Relaxed structures: Pd2Ni2SiGe3

In Pd2Ni2SiGe3, every Pd atom was replaced by Co or Pt. Each began in the structure of Pd2Ni2SiGe3, and the atoms and the lattice relaxed within its symmetry.

Co2Ni2SiGe3 (Pm), relaxed in r2SCAN:
{"group": "Pm", "cell": {"a": 5.133, "b": 3.381, "c": 5.894, "beta": 90.35}, "sites": [["Co", "1a", 0.0119, 0, 0.8057], ["Co", "1b", 0.9995, 0.5, 0.193], ["Ge", "1a", 0.1842, 0, 0.4202], ["Ge", "1a", 0.6991, 0, 0.0805], ["Ge", "1b", 0.8153, 0.5, 0.58], ["Ni", "1a", 0.5015, 0, 0.7091], ["Ni", "1b", 0.492, 0.5, 0.2935], ["Si", "1b", 0.2966, 0.5, 0.918]]}

Co2Ni2SiGe3 (Pm), relaxed in PBEsol:
{"group": "Pm", "cell": {"a": 5.253, "b": 3.268, "c": 5.868, "beta": 90.27}, "sites": [["Co", "1a", 0.0126, 0, 0.8089], ["Co", "1b", 0.9998, 0.5, 0.1894], ["Ge", "1a", 0.1837, 0, 0.4223], ["Ge", "1a", 0.697, 0, 0.0768], ["Ge", "1b", 0.8149, 0.5, 0.5778], ["Ni", "1a", 0.5004, 0, 0.7019], ["Ni", "1b", 0.492, 0.5, 0.3014], ["Si", "1b", 0.2996, 0.5, 0.9216]]}

Pt2Ni2SiGe3 (Pm), relaxed in r2SCAN:
{"group": "Pm", "cell": {"a": 5.4, "b": 3.569, "c": 6.05, "beta": 90.08}, "sites": [["Ge", "1a", 0.2107, 0, 0.5819], ["Ge", "1a", 0.6684, 0, 0.9173], ["Ge", "1b", 0.7867, 0.5, 0.4168], ["Ni", "1a", 0.4993, 0, 0.2935], ["Ni", "1b", 0.4958, 0.5, 0.7032], ["Pt", "1a", 0.0092, 0, 0.1959], ["Pt", "1b", 0.0053, 0.5, 0.8062], ["Si", "1b", 0.3247, 0.5, 0.0851]]}

Co2Ni2SiGe3 (Pm), held on the lattice of Pd2Ni2SiGe3, relaxed in r2SCAN:
{"group": "Pm", "cell": {"a": 5.484, "b": 3.483, "c": 6.038, "beta": 90.29}, "sites": [["Co", "1a", 0.0094, 0, 0.1954], ["Co", "1b", 0.0051, 0.5, 0.8062], ["Ge", "1a", 0.1867, 0, 0.5803], ["Ge", "1a", 0.7072, 0, 0.9197], ["Ge", "1b", 0.8132, 0.5, 0.4206], ["Ni", "1a", 0.4921, 0, 0.2866], ["Ni", "1b", 0.4974, 0.5, 0.7091], ["Si", "1b", 0.2889, 0.5, 0.0822]]}

Co2Ni2SiGe3 (Pm), held on the lattice of Pd2Ni2SiGe3, relaxed in PBEsol:
{"group": "Pm", "cell": {"a": 5.465, "b": 3.473, "c": 5.983, "beta": 90.35}, "sites": [["Co", "1a", 0.0114, 0, 0.194], ["Co", "1b", 0.0031, 0.5, 0.8078], ["Ge", "1a", 0.1873, 0, 0.5824], ["Ge", "1a", 0.7058, 0, 0.9178], ["Ge", "1b", 0.8119, 0.5, 0.4181], ["Ni", "1a", 0.4949, 0, 0.2912], ["Ni", "1b", 0.4951, 0.5, 0.7046], ["Si", "1b", 0.2906, 0.5, 0.0841]]}
